Relaxed structures: AgAlS2

In AgAlS2, one Ag atom in 8 was replaced by Fe, Mo or W. All runs used one cell of 32 atoms, in which the atoms and the lattice relaxed.

Fe substituting for Ag in AgAlS2 (I-42d), 1 in 8, spin-polarized, relaxed in HSE06:
{"group": "I-4", "cell": {"a": 8.049, "c": 20.853}, "sites": [["Ag", "2a", 0, 0, 0], ["Ag", "2c", 0, 0.5, 0.25], ["Ag", "2d", 0, 0.5, 0.75], ["Ag", "8g", 0.2437, 0.7507, 0.3766], ["Al", "4e", 0, 0, 0.2485], ["Al", "4f", 0, 0.5, 0.5007], ["Al", "8g", 0.2476, 0.7522, 0.6242], ["Fe", "2b", 0, 0, 0.5], ["S", "8g", 0.0219, 0.2728, 0.9369], ["S", "8g", 0.0222, 0.7739, 0.6881], ["S", "8g", 0.0229, 0.7712, 0.186], ["S", "8g", 0.0247, 0.2619, 0.4421]]}

Fe substituting for Ag in AgAlS2 (I-42d), 1 in 8, spin-polarized, relaxed in PBEsol:
{"group": "I-4", "cell": {"a": 7.872, "c": 21.011}, "sites": [["Ag", "2a", 0, 0, 0], ["Ag", "2c", 0, 0.5, 0.25], ["Ag", "2d", 0, 0.5, 0.75], ["Ag", "8g", 0.2409, 0.7508, 0.3775], ["Al", "4e", 0, 0, 0.2478], ["Al", "4f", 0, 0.5, 0.5007], ["Al", "8g", 0.2462, 0.7527, 0.6242], ["Fe", "2b", 0, 0, 0.5], ["S", "8g", 0.0165, 0.7698, 0.6883], ["S", "8g", 0.017, 0.2682, 0.9367], ["S", "8g", 0.018, 0.7658, 0.1854], ["S", "8g", 0.0213, 0.2523, 0.4434]]}

Fe substituting for Ag in AgAlS2 (I-42d), 1 in 8, spin-polarized, relaxed in r2SCAN:
{"group": "I-4", "cell": {"a": 8.018, "c": 20.819}, "sites": [["Ag", "2a", 0, 0, 0], ["Ag", "2c", 0, 0.5, 0.25], ["Ag", "2d", 0, 0.5, 0.75], ["Ag", "8g", 0.2424, 0.7506, 0.3767], ["Al", "4e", 0, 0, 0.2482], ["Al", "4f", 0, 0.5, 0.5008], ["Al", "8g", 0.247, 0.7525, 0.6241], ["Fe", "2b", 0, 0, 0.5], ["S", "8g", 0.0209, 0.272, 0.9367], ["S", "8g", 0.0212, 0.7733, 0.6882], ["S", "8g", 0.0222, 0.7701, 0.1858], ["S", "8g", 0.0242, 0.259, 0.4428]]}

Fe substituting for Ag in AgAlS2 (I-42d), 1 in 8, spin-polarized, relaxed in r2SCAN+rVV10:
{"group": "I-4", "cell": {"a": 7.988, "c": 20.727}, "sites": [["Ag", "2a", 0, 0, 0], ["Ag", "2c", 0, 0.5, 0.25], ["Ag", "2d", 0, 0.5, 0.75], ["Ag", "8g", 0.2419, 0.7507, 0.3767], ["Al", "4e", 0, 0, 0.2481], ["Al", "4f", 0, 0.5, 0.5008], ["Al", "8g", 0.2471, 0.7523, 0.6241], ["Fe", "2b", 0, 0, 0.5], ["S", "8g", 0.02, 0.2714, 0.9366], ["S", "8g", 0.0206, 0.7728, 0.6883], ["S", "8g", 0.0215, 0.7694, 0.1857], ["S", "8g", 0.024, 0.2584, 0.4429]]}

Fe substituting for Ag in AgAlS2 (I-42d), 1 in 8, spin-polarized, relaxed in HISS:
{"group": "I-4", "cell": {"a": 8.04, "c": 20.742}, "sites": [["Ag", "2a", 0, 0, 0], ["Ag", "2c", 0, 0.5, 0.25], ["Ag", "2d", 0, 0.5, 0.75], ["Ag", "8g", 0.2446, 0.7507, 0.3763], ["Al", "4e", 0, 0, 0.2486], ["Al", "4f", 0, 0.5, 0.5006], ["Al", "8g", 0.2479, 0.752, 0.6242], ["Fe", "2b", 0, 0, 0.5], ["S", "8g", 0.0227, 0.2736, 0.9369], ["S", "8g", 0.0232, 0.7746, 0.688], ["S", "8g", 0.0237, 0.7721, 0.1862], ["S", "8g", 0.0251, 0.2639, 0.4417]]}

Mo substituting for Ag in AgAlS2 (I-42d), 1 in 8, spin-polarized, relaxed in HSE06:
{"group": "I-4", "cell": {"a": 8.124, "c": 20.782}, "sites": [["Ag", "2a", 0, 0, 0], ["Ag", "2c", 0, 0.5, 0.25], ["Ag", "2d", 0, 0.5, 0.75], ["Ag", "8g", 0.2469, 0.2496, 0.6243], ["Al", "4e", 0, 0, 0.2493], ["Al", "4f", 0, 0.5, 0.5009], ["Al", "8g", 0.2494, 0.7502, 0.6253], ["Mo", "2b", 0, 0, 0.5], ["S", "8g", 0.0224, 0.773, 0.187], ["S", "8g", 0.0236, 0.7737, 0.6881], ["S", "8g", 0.0237, 0.2744, 0.4376], ["S", "8g", 0.0238, 0.2728, 0.9374]]}

Mo substituting for Ag in AgAlS2 (I-42d), 1 in 8, spin-polarized, relaxed in PBEsol:
{"group": "I-4", "cell": {"a": 7.96, "c": 20.901}, "sites": [["Ag", "2a", 0, 0, 0], ["Ag", "2c", 0, 0.5, 0.25], ["Ag", "2d", 0, 0.5, 0.75], ["Ag", "8g", 0.2457, 0.2475, 0.6238], ["Al", "4e", 0, 0, 0.2487], ["Al", "4f", 0, 0.5, 0.5017], ["Al", "8g", 0.2491, 0.7504, 0.6253], ["Mo", "2b", 0, 0, 0.5], ["S", "8g", 0.0169, 0.7677, 0.1866], ["S", "8g", 0.0188, 0.2675, 0.937], ["S", "8g", 0.0189, 0.7694, 0.6883], ["S", "8g", 0.0197, 0.2689, 0.4385]]}

Mo substituting for Ag in AgAlS2 (I-42d), 1 in 8, spin-polarized, relaxed in r2SCAN:
{"group": "I-4", "cell": {"a": 8.111, "c": 20.7}, "sites": [["Ag", "2a", 0, 0, 0], ["Ag", "2c", 0, 0.5, 0.25], ["Ag", "2d", 0, 0.5, 0.75], ["Ag", "8g", 0.2472, 0.2496, 0.6245], ["Al", "4e", 0, 0, 0.2493], ["Al", "4f", 0, 0.5, 0.5009], ["Al", "8g", 0.2495, 0.75, 0.6253], ["Mo", "2b", 0, 0, 0.5], ["S", "8g", 0.0217, 0.7723, 0.1871], ["S", "8g", 0.0229, 0.2721, 0.9373], ["S", "8g", 0.023, 0.7729, 0.6881], ["S", "8g", 0.023, 0.2742, 0.4374]]}

Mo substituting for Ag in AgAlS2 (I-42d), 1 in 8, spin-polarized, relaxed in r2SCAN+rVV10:
{"group": "I-4", "cell": {"a": 8.082, "c": 20.593}, "sites": [["Ag", "2a", 0, 0, 0], ["Ag", "2c", 0, 0.5, 0.25], ["Ag", "2d", 0, 0.5, 0.75], ["Ag", "8g", 0.2469, 0.2495, 0.6246], ["Al", "4e", 0, 0, 0.2492], ["Al", "4f", 0, 0.5, 0.501], ["Al", "8g", 0.2496, 0.75, 0.6253], ["Mo", "2b", 0, 0, 0.5], ["S", "8g", 0.021, 0.7716, 0.187], ["S", "8g", 0.0223, 0.2714, 0.9373], ["S", "8g", 0.0223, 0.2737, 0.4374], ["S", "8g", 0.0225, 0.7723, 0.6882]]}

Mo substituting for Ag in AgAlS2 (I-42d), 1 in 8, spin-polarized, relaxed in HISS:
{"group": "I-4", "cell": {"a": 8.118, "c": 20.668}, "sites": [["Ag", "2a", 0, 0, 0], ["Ag", "2c", 0, 0.5, 0.25], ["Ag", "2d", 0, 0.5, 0.75], ["Ag", "8g", 0.248, 0.2504, 0.6246], ["Al", "4e", 0, 0, 0.2497], ["Al", "4f", 0, 0.5, 0.5006], ["Al", "8g", 0.2497, 0.2501, 0.8746], ["Mo", "2b", 0, 0, 0.5], ["S", "8g", 0.0234, 0.7741, 0.1874], ["S", "8g", 0.0243, 0.7742, 0.6878], ["S", "8g", 0.0244, 0.2765, 0.437], ["S", "8g", 0.0246, 0.2738, 0.9375]]}

W substituting for Ag in AgAlS2 (I-42d), 1 in 8, spin-polarized, relaxed in HSE06:
{"group": "I-4", "cell": {"a": 8.089, "c": 20.833}, "sites": [["Ag", "2a", 0, 0, 0], ["Ag", "2c", 0, 0.5, 0.25], ["Ag", "2d", 0, 0.5, 0.75], ["Ag", "8g", 0.2452, 0.2477, 0.6244], ["Al", "4e", 0, 0, 0.2477], ["Al", "4f", 0, 0.5, 0.5022], ["Al", "8g", 0.2468, 0.7523, 0.6247], ["S", "8g", 0.0228, 0.2699, 0.44], ["S", "8g", 0.023, 0.7713, 0.1859], ["S", "8g", 0.0233, 0.7745, 0.6889], ["S", "8g", 0.0235, 0.272, 0.9368], ["W", "2b", 0, 0, 0.5]]}

W substituting for Ag in AgAlS2 (I-42d), 1 in 8, spin-polarized, relaxed in PBEsol:
{"group": "I-4", "cell": {"a": 7.942, "c": 20.929}, "sites": [["Ag", "2a", 0, 0, 0], ["Ag", "2c", 0, 0.5, 0.25], ["Ag", "2d", 0, 0.5, 0.75], ["Ag", "8g", 0.245, 0.2456, 0.6239], ["Al", "4e", 0, 0, 0.2474], ["Al", "4f", 0, 0.5, 0.503], ["Al", "8g", 0.2466, 0.7518, 0.6249], ["S", "8g", 0.0177, 0.7662, 0.1857], ["S", "8g", 0.0182, 0.7703, 0.6889], ["S", "8g", 0.0184, 0.2666, 0.9365], ["S", "8g", 0.019, 0.265, 0.4405], ["W", "2b", 0, 0, 0.5]]}

W substituting for Ag in AgAlS2 (I-42d), 1 in 8, spin-polarized, relaxed in r2SCAN:
{"group": "I-4", "cell": {"a": 8.077, "c": 20.756}, "sites": [["Ag", "2a", 0, 0, 0], ["Ag", "2c", 0, 0.5, 0.25], ["Ag", "2d", 0, 0.5, 0.75], ["Ag", "8g", 0.2457, 0.2473, 0.6248], ["Al", "4e", 0, 0, 0.2477], ["Al", "4f", 0, 0.5, 0.5022], ["Al", "8g", 0.2468, 0.752, 0.6247], ["S", "8g", 0.0222, 0.2693, 0.44], ["S", "8g", 0.0224, 0.7705, 0.1859], ["S", "8g", 0.0225, 0.2713, 0.9367], ["S", "8g", 0.0228, 0.7738, 0.6889], ["W", "2b", 0, 0, 0.5]]}

W substituting for Ag in AgAlS2 (I-42d), 1 in 8, spin-polarized, relaxed in r2SCAN+rVV10:
{"group": "I-4", "cell": {"a": 8.049, "c": 20.651}, "sites": [["Ag", "2a", 0, 0, 0], ["Ag", "2c", 0, 0.5, 0.25], ["Ag", "2d", 0, 0.5, 0.75], ["Ag", "8g", 0.2457, 0.2472, 0.6248], ["Al", "4e", 0, 0, 0.2476], ["Al", "4f", 0, 0.5, 0.5023], ["Al", "8g", 0.2468, 0.7521, 0.6247], ["S", "8g", 0.0215, 0.2691, 0.4399], ["S", "8g", 0.0218, 0.2706, 0.9367], ["S", "8g", 0.0218, 0.7698, 0.1859], ["S", "8g", 0.0221, 0.7732, 0.689], ["W", "2b", 0, 0, 0.5]]}

W substituting for Ag in AgAlS2 (I-42d), 1 in 8, spin-polarized, relaxed in HISS:
{"group": "I-4", "cell": {"a": 8.078, "c": 20.736}, "sites": [["Ag", "2a", 0, 0, 0], ["Ag", "2c", 0, 0.5, 0.25], ["Ag", "2d", 0, 0.5, 0.75], ["Ag", "8g", 0.2463, 0.2485, 0.6248], ["Al", "4e", 0, 0, 0.2481], ["Al", "4f", 0, 0.5, 0.5019], ["Al", "8g", 0.2471, 0.7519, 0.6247], ["S", "8g", 0.0234, 0.2713, 0.4396], ["S", "8g", 0.024, 0.7751, 0.6887], ["S", "8g", 0.0241, 0.7723, 0.1862], ["S", "8g", 0.0243, 0.273, 0.9369], ["W", "2b", 0, 0, 0.5]]}
